Relaxed structures: ZrRh5Si

One point defect at a time was put into ZrRh5Si: Rh-on-Si antisite; Ar interstitial. The perfect cell has 28 atoms. Its lattice was held, and the atoms relaxed.

ZrRh5Si (P4/mmm), relaxed in r2SCAN:
{"group": "P4/mmm", "cell": {"a": 3.969, "c": 6.627}, "sites": [["Rh", "1c", 0.5, 0.5, 0], ["Rh", "4i", 0, 0.5, 0.2933], ["Si", "1d", 0.5, 0.5, 0.5], ["Zr", "1a", 0, 0, 0]]}

ZrRh5Si (P4/mmm), relaxed in PBEsol:
{"group": "P4/mmm", "cell": {"a": 3.949, "c": 6.587}, "sites": [["Rh", "1c", 0.5, 0.5, 0], ["Rh", "4i", 0, 0.5, 0.2926], ["Si", "1d", 0.5, 0.5, 0.5], ["Zr", "1a", 0, 0, 0]]}

A neutral Rh-on-Si antisite in ZrRh5Si (P4/mmm), 28-atom cell, relaxed in r2SCAN:
{"group": "I4/mmm", "cell": {"a": 7.938, "c": 13.254}, "sites": [["Rh", "2b", 0, 0, 0.5], ["Rh", "4d", 0, 0.5, 0.25], ["Rh", "4e", 0, 0, 0.2506], ["Rh", "16n", 0, 0.2481, 0.1042], ["Rh", "16n", 0, 0.2585, 0.3949], ["Si", "2a", 0, 0, 0], ["Si", "4c", 0, 0.5, 0], ["Zr", "8f", 0.25, 0.25, 0.25]]}

A neutral Rh-on-Si antisite in ZrRh5Si (P4/mmm), 28-atom cell, relaxed in PBEsol:
{"group": "I4/mmm", "cell": {"a": 7.899, "c": 13.174}, "sites": [["Rh", "2b", 0, 0, 0.5], ["Rh", "4d", 0, 0.5, 0.25], ["Rh", "4e", 0, 0, 0.2506], ["Rh", "16n", 0, 0.2484, 0.1046], ["Rh", "16n", 0, 0.2582, 0.3947], ["Si", "2a", 0, 0, 0], ["Si", "4c", 0, 0.5, 0], ["Zr", "8f", 0.25, 0.25, 0.25]]}

A neutral Ar interstitial in ZrRh5Si (P4/mmm), 28-atom cell, relaxed in r2SCAN:
{"group": "Fmm2", "cell": {"a": 11.227, "b": 13.254, "c": 11.227}, "sites": [["Ar", "4a", 0, 0, 0.5388], ["Rh", "8b", 0.25, 0.25, 0.2584], ["Rh", "8c", 0, 0.2475, 0.0063], ["Rh", "16e", 0.1249, 0.1033, 0.1314], ["Rh", "16e", 0.1261, 0.1039, 0.8844], ["Rh", "16e", 0.1273, 0.1072, 0.3803], ["Rh", "16e", 0.1317, 0.111, 0.6341], ["Si", "4a", 0, 0, 0.0024], ["Si", "4a", 0, 0, 0.259], ["Si", "8d", 0.2455, 0, 0.7588], ["Zr", "8b", 0.25, 0.25, 0.0072], ["Zr", "8c", 0, 0.2492, 0.759]]}

A neutral Ar interstitial in ZrRh5Si (P4/mmm), 28-atom cell, relaxed in PBEsol:
{"group": "Fmm2", "cell": {"a": 11.171, "b": 13.174, "c": 11.171}, "sites": [["Ar", "4a", 0, 0, 0.5356], ["Rh", "8b", 0.25, 0.25, 0.2583], ["Rh", "8c", 0, 0.2479, 0.0067], ["Rh", "16e", 0.1255, 0.1038, 0.1312], ["Rh", "16e", 0.126, 0.1044, 0.8843], ["Rh", "16e", 0.1275, 0.1072, 0.3814], ["Rh", "16e", 0.1304, 0.11, 0.6338], ["Si", "4a", 0, 0, 0.0024], ["Si", "4a", 0, 0, 0.2591], ["Si", "8d", 0.2454, 0, 0.7588], ["Zr", "8b", 0.25, 0.25, 0.0075], ["Zr", "8c", 0, 0.2493, 0.7589]]}
